Relaxed structures: GaAlN2

In GaAlN2, every Ga atom was replaced by B or In. Each began in the structure of GaAlN2, and the atoms and the lattice relaxed within its symmetry.

InAlN2 (P3m1), held on the lattice of GaAlN2, relaxed in PBE (ABINIT):
{"group": "P3m1", "cell": {"a": 3.173, "c": 5.149}, "sites": [["Al", "1a", 0, 0, 0.5161], ["In", "1c", "2/3", "1/3", 0.0075], ["N", "1a", 0, 0, 0.1703], ["N", "1c", "2/3", "1/3", 0.6056]]}
